Relaxed structures: TaVB4

Films of TaVB4 with (11-20) faces were cut to different thicknesses. Each has the bulk's composition, and bare surfaces. The in-plane lattice was held at the bulk's, and all atoms relaxed.

TaVB4 (P6/mmm), relaxed in r2SCAN:
{"group": "P6/mmm", "cell": {"a": 3.047, "c": 6.306}, "sites": [["B", "4h", "1/3", "2/3", 0.2632], ["Ta", "1a", 0, 0, 0], ["V", "1b", 0, 0, 0.5]]}

TaVB4 (P6/mmm), relaxed in PBEsol:
{"group": "P6/mmm", "cell": {"a": 3.043, "c": 6.256}, "sites": [["B", "4h", "1/3", "2/3", 0.2637], ["Ta", "1a", 0, 0, 0], ["V", "1b", 0, 0, 0.5]]}

TaVB4 (P6/mmm), relaxed in r2SCAN+D3(BJ)-ATM+SOC:
{"group": "P6/mmm", "cell": {"a": 3.04, "c": 6.288}, "sites": [["B", "4h", "1/3", "2/3", 0.2633], ["Ta", "1a", 0, 0, 0], ["V", "1b", 0, 0, 0.5]]}

The (11-20) surface of TaVB4 (P6/mmm), 4.6 Å film, relaxed in r2SCAN:
18
Lattice="6.3071 0 0 0 5.2768 0 0 0 16.0426" pbc="T T F"
B 1.678 0.869 6.496
B 4.629 0.869 6.496
Ta 0 2.638 6.542
B 1.678 4.408 6.496
B 4.629 4.408 6.496
V 3.154 2.638 6.622
Ta 0 0 8.021
V 3.154 0 8.021
B 1.644 1.756 8.021
B 4.663 1.756 8.021
B 1.644 3.52 8.021
B 4.663 3.52 8.021
V 3.154 2.638 9.421
B 1.678 0.869 9.546
B 4.629 0.869 9.546
Ta 0 2.638 9.501
B 1.678 4.408 9.546
B 4.629 4.408 9.546

The (11-20) surface of TaVB4 (P6/mmm), 4.6 Å film, relaxed in PBEsol:
18
Lattice="6.2561 0 0 0 5.2699 0 0 0 16.0426" pbc="T T F"
B 1.669 0.871 6.501
B 4.587 0.871 6.501
Ta 0 2.635 6.543
B 1.669 4.399 6.501
B 4.587 4.399 6.501
V 3.128 2.635 6.627
Ta 0 0 8.021
V 3.128 0 8.021
B 1.631 1.754 8.021
B 4.626 1.754 8.021
B 1.631 3.516 8.021
B 4.626 3.516 8.021
V 3.128 2.635 9.416
B 1.669 0.871 9.542
B 4.587 0.871 9.542
Ta 0 2.635 9.499
B 1.669 4.399 9.542
B 4.587 4.399 9.542

The (11-20) surface of TaVB4 (P6/mmm), 4.6 Å film, relaxed in r2SCAN+D3(BJ)-ATM+SOC:
18
Lattice="6.2876 0 0 0 5.2649 0 0 0 16.0426" pbc="T T F"
B 1.673 0.868 6.496
B 4.615 0.868 6.496
Ta 0 2.632 6.541
B 1.673 4.397 6.496
B 4.615 4.397 6.496
V 3.144 2.632 6.621
Ta 0 0 8.021
V 3.144 0 8.021
B 1.639 1.752 8.021
B 4.649 1.752 8.021
B 1.639 3.513 8.021
B 4.649 3.513 8.021
V 3.144 2.632 9.421
B 1.673 0.868 9.547
B 4.615 0.868 9.547
Ta 0 2.632 9.502
B 1.673 4.397 9.547
B 4.615 4.397 9.547

The (11-20) surface of TaVB4 (P6/mmm), 6.1 Å film, relaxed in r2SCAN:
24
Lattice="6.3071 0 0 0 5.2768 0 0 0 17.5639" pbc="T T F"
B 1.679 0.861 6.481
B 4.628 0.861 6.481
B 1.679 4.416 6.481
B 4.628 4.416 6.481
Ta 0 2.638 6.555
V 3.154 2.638 6.651
Ta 0 0 7.974
V 3.154 0 7.997
B 1.652 1.752 8.009
B 4.655 1.752 8.009
B 1.652 3.525 8.009
B 4.655 3.525 8.009
B 1.652 0.886 9.555
B 4.655 0.886 9.555
Ta 0 2.638 9.59
V 3.154 2.638 9.567
B 1.652 4.391 9.555
B 4.655 4.391 9.555
V 3.154 0 10.913
Ta 0 0 11.009
B 1.679 1.777 11.083
B 4.628 1.777 11.083
B 1.679 3.499 11.083
B 4.628 3.499 11.083

The (11-20) surface of TaVB4 (P6/mmm), 6.1 Å film, relaxed in PBEsol:
24
Lattice="6.2561 0 0 0 5.2699 0 0 0 17.5639" pbc="T T F"
B 1.672 0.863 6.488
B 4.584 0.863 6.488
B 1.672 4.407 6.488
B 4.584 4.407 6.488
Ta 0 2.635 6.558
V 3.128 2.635 6.658
Ta 0 0 7.977
V 3.128 0 8.011
B 1.637 1.749 8.011
B 4.619 1.749 8.011
B 1.637 3.52 8.011
B 4.619 3.52 8.011
B 1.637 0.885 9.553
B 4.619 0.885 9.553
Ta 0 2.635 9.587
V 3.128 2.635 9.553
B 1.637 4.384 9.553
B 4.619 4.384 9.553
V 3.128 0 10.905
Ta 0 0 11.006
B 1.672 1.772 11.076
B 4.584 1.772 11.076
B 1.672 3.498 11.076
B 4.584 3.498 11.076

The (11-20) surface of TaVB4 (P6/mmm), 6.1 Å film, relaxed in r2SCAN+D3(BJ)-ATM+SOC:
24
Lattice="6.2876 0 0 0 5.2649 0 0 0 17.5639" pbc="T T F"
B 1.675 0.86 6.482
B 4.613 0.86 6.482
B 1.675 4.405 6.482
B 4.613 4.405 6.482
Ta 0 2.632 6.556
V 3.144 2.632 6.653
Ta 0 0 7.977
V 3.144 0 8.001
B 1.647 1.748 8.01
B 4.641 1.748 8.01
B 1.647 3.517 8.01
B 4.641 3.517 8.01
B 1.647 0.884 9.554
B 4.641 0.884 9.554
Ta 0 2.632 9.587
V 3.144 2.632 9.563
B 1.647 4.38 9.554
B 4.641 4.38 9.554
V 3.144 0 10.911
Ta 0 0 11.008
B 1.675 1.773 11.082
B 4.613 1.773 11.082
B 1.675 3.492 11.082
B 4.613 3.492 11.082

The (11-20) surface of TaVB4 (P6/mmm), 7.6 Å film, relaxed in r2SCAN:
30
Lattice="6.3071 0 0 0 5.2768 0 0 0 19.0852" pbc="T T F"
B 1.682 0.855 6.483
B 4.625 0.855 6.483
B 1.682 4.422 6.483
B 4.625 4.422 6.483
Ta 0 2.638 6.564
V 3.154 2.638 6.651
Ta 0 0 7.985
V 3.154 0 8.04
B 1.653 1.757 8.001
B 4.654 1.757 8.001
B 1.653 3.52 8.001
B 4.654 3.52 8.001
B 1.65 0.878 9.543
B 4.657 0.878 9.543
Ta 0 2.638 9.543
V 3.154 2.638 9.543
B 1.65 4.399 9.543
B 4.657 4.399 9.543
V 3.154 0 11.045
Ta 0 0 11.1
B 1.653 1.757 11.084
B 4.654 1.757 11.084
B 1.653 3.52 11.084
B 4.654 3.52 11.084
V 3.154 2.638 12.434
Ta 0 2.638 12.521
B 1.682 0.855 12.602
B 4.625 0.855 12.602
B 1.682 4.422 12.602
B 4.625 4.422 12.602

The (11-20) surface of TaVB4 (P6/mmm), 7.6 Å film, relaxed in PBEsol:
30
Lattice="6.2561 0 0 0 5.2699 0 0 0 19.0852" pbc="T T F"
B 1.674 0.857 6.491
B 4.582 0.857 6.491
B 1.674 4.413 6.491
B 4.582 4.413 6.491
Ta 0 2.635 6.565
V 3.128 2.635 6.657
Ta 0 0 7.986
V 3.128 0 8.045
B 1.64 1.754 8.006
B 4.617 1.754 8.006
B 1.64 3.516 8.006
B 4.617 3.516 8.006
B 1.638 0.877 9.543
B 4.619 0.877 9.543
Ta 0 2.635 9.543
V 3.128 2.635 9.543
B 1.638 4.393 9.543
B 4.619 4.393 9.543
V 3.128 0 11.04
Ta 0 0 11.099
B 1.64 1.754 11.079
B 4.617 1.754 11.079
B 1.64 3.516 11.079
B 4.617 3.516 11.079
V 3.128 2.635 12.428
Ta 0 2.635 12.52
B 1.674 0.857 12.594
B 4.582 0.857 12.594
B 1.674 4.413 12.594
B 4.582 4.413 12.594

The (11-20) surface of TaVB4 (P6/mmm), 7.6 Å film, relaxed in r2SCAN+D3(BJ)-ATM+SOC:
30
Lattice="6.2876 0 0 0 5.2649 0 0 0 19.0852" pbc="T T F"
B 1.678 0.854 6.486
B 4.61 0.854 6.486
B 1.678 4.411 6.486
B 4.61 4.411 6.486
Ta 0 2.632 6.566
V 3.144 2.632 6.655
Ta 0 0 7.989
V 3.144 0 8.044
B 1.648 1.752 8.005
B 4.64 1.752 8.005
B 1.648 3.513 8.005
B 4.64 3.513 8.005
B 1.645 0.876 9.543
B 4.642 0.876 9.543
Ta 0 2.632 9.543
V 3.144 2.632 9.543
B 1.645 4.389 9.543
B 4.642 4.389 9.543
V 3.144 0 11.041
Ta 0 0 11.096
B 1.648 1.752 11.081
B 4.64 1.752 11.081
B 1.648 3.513 11.081
B 4.64 3.513 11.081
V 3.144 2.632 12.43
Ta 0 2.632 12.519
B 1.678 0.854 12.599
B 4.61 0.854 12.599
B 1.678 4.411 12.599
B 4.61 4.411 12.599

The (11-20) surface of TaVB4 (P6/mmm), 9.1 Å film, relaxed in r2SCAN:
36
Lattice="6.3071 0 0 0 5.2768 0 0 0 20.6065" pbc="T T F"
B 1.68 0.86 6.487
B 4.627 0.86 6.487
B 1.68 4.417 6.487
B 4.627 4.417 6.487
Ta 0 2.638 6.566
V 3.154 2.638 6.666
Ta 0 0 7.983
V 3.154 0 8.014
B 1.652 1.754 8.005
B 4.655 1.754 8.005
B 1.652 3.523 8.005
B 4.655 3.523 8.005
B 1.656 0.881 9.54
B 4.651 0.881 9.54
Ta 0 2.638 9.544
B 1.656 4.396 9.54
B 4.651 4.396 9.54
V 3.154 2.638 9.557
V 3.154 0 11.05
Ta 0 0 11.063
B 1.656 1.758 11.066
B 4.651 1.758 11.066
B 1.656 3.519 11.066
B 4.651 3.519 11.066
B 1.652 0.885 12.601
B 4.655 0.885 12.601
Ta 0 2.638 12.623
V 3.154 2.638 12.592
B 1.652 4.392 12.601
B 4.655 4.392 12.601
V 3.154 0 13.94
Ta 0 0 14.04
B 1.68 1.779 14.12
B 4.627 1.779 14.12
B 1.68 3.498 14.12
B 4.627 3.498 14.12

The (11-20) surface of TaVB4 (P6/mmm), 9.1 Å film, relaxed in PBEsol:
36
Lattice="6.2561 0 0 0 5.2699 0 0 0 20.6065" pbc="T T F"
B 1.672 0.861 6.495
B 4.584 0.861 6.495
B 1.672 4.409 6.495
B 4.584 4.409 6.495
Ta 0 2.635 6.569
V 3.128 2.635 6.673
Ta 0 0 7.987
V 3.128 0 8.026
B 1.639 1.751 8.01
B 4.618 1.751 8.01
B 1.639 3.519 8.01
B 4.618 3.519 8.01
B 1.646 0.879 9.542
B 4.611 0.879 9.542
Ta 0 2.635 9.547
B 1.646 4.391 9.542
B 4.611 4.391 9.542
V 3.128 2.635 9.553
Ta 0 0 11.06
V 3.128 0 11.053
B 1.646 1.756 11.065
B 4.611 1.756 11.065
B 1.646 3.514 11.065
B 4.611 3.514 11.065
B 1.639 0.884 12.597
B 4.618 0.884 12.597
Ta 0 2.635 12.619
V 3.128 2.635 12.581
B 1.639 4.386 12.597
B 4.618 4.386 12.597
V 3.128 0 13.934
Ta 0 0 14.037
B 1.672 1.774 14.112
B 4.584 1.774 14.112
B 1.672 3.496 14.112
B 4.584 3.496 14.112

The (11-20) surface of TaVB4 (P6/mmm), 9.1 Å film, relaxed in r2SCAN+D3(BJ)-ATM+SOC:
36
Lattice="6.2876 0 0 0 5.2649 0 0 0 20.6065" pbc="T T F"
B 1.675 0.858 6.491
B 4.612 0.858 6.491
B 1.675 4.407 6.491
B 4.612 4.407 6.491
Ta 0 2.632 6.57
V 3.144 2.632 6.671
Ta 0 0 7.99
V 3.144 0 8.021
B 1.647 1.75 8.01
B 4.641 1.75 8.01
B 1.647 3.515 8.01
B 4.641 3.515 8.01
B 1.651 0.878 9.542
B 4.636 0.878 9.542
Ta 0 2.632 9.546
B 1.651 4.386 9.542
B 4.636 4.386 9.542
V 3.144 2.632 9.559
V 3.144 0 11.047
Ta 0 0 11.06
B 1.651 1.754 11.065
B 4.636 1.754 11.065
B 1.651 3.511 11.065
B 4.636 3.511 11.065
B 1.647 0.883 12.597
B 4.641 0.883 12.597
Ta 0 2.632 12.617
V 3.144 2.632 12.585
B 1.647 4.382 12.597
B 4.641 4.382 12.597
V 3.144 0 13.935
Ta 0 0 14.036
B 1.675 1.774 14.116
B 4.612 1.774 14.116
B 1.675 3.491 14.116
B 4.612 3.491 14.116
